WTa2Nb4 (C2/m)

This crystal was modelled from WMo6 (C2/m; itself made from Mo by substitution) by replacing Mo by Nb, then replacing 33.3% of the Nb by Ta in an ordered pattern.

Structure relaxed by r2SCAN in the program VASP. Relaxed separately: PBEsol (VASP) and the machine-learned potential PET-MAD-S 1.6.

Computing times, on virtual CPUs of a shared Intel Xeon server
Method | k-points | One run
r2SCAN (VASP) | 13×8×8 | not given
r2SCAN (GPAW) | 13×8×8 | 12 min on 8 CPUs
PBEsol (VASP) | 13×8×8 | not given
PET-MAD-S 1.6 | n/a | under 1 s on 1 CPU
One run is the wall time to compute the 7-atom cell from scratch, at fixed geometry with those k-points, plus any analysis of its bands, orbitals and charges, which differs between methods.

The density of states is a broadened average over interpolated bands, and can be 20% or more from the value at the Fermi level itself.

The crystal is monoclinic (C2/m). Its primitive cell in POSCAR format:
WTa2Nb4
1.0
0 -0.2939 -2.8377
-4.6462 0 0
2.3231 9.3801 0.0311
Nb Ta W
4 2 1
Direct
0.7233 0.5696 0.1393
0.2767 0.4304 0.8607
0.8731 0.2863 0.5725
0.1269 0.7137 0.4275
0.5772 0.8595 0.7189
0.4228 0.1405 0.2811
0 0 0

At 0 K, PET-MAD-S 1.6 finds no imaginary vibration in a supercell of 56 atoms.

Formation energy (eV/atom): r2SCAN gives −0.016, PBEsol gives −0.020, PET-MAD-S 1.6 gives −0.019
Volume per atom (Å³): r2SCAN gives 17.66, PBEsol gives 17.21, PET-MAD-S 1.6 gives 17.81
Bulk modulus (GPa): PET-MAD-S 1.6 gives 127
Density of states within 0.4 eV of E_F (states/eV per atom): r2SCAN gives 1.17, PBEsol gives 1.19

It has no band gap in r2SCAN, and the states at the Fermi level are mainly Nb d and Ta d.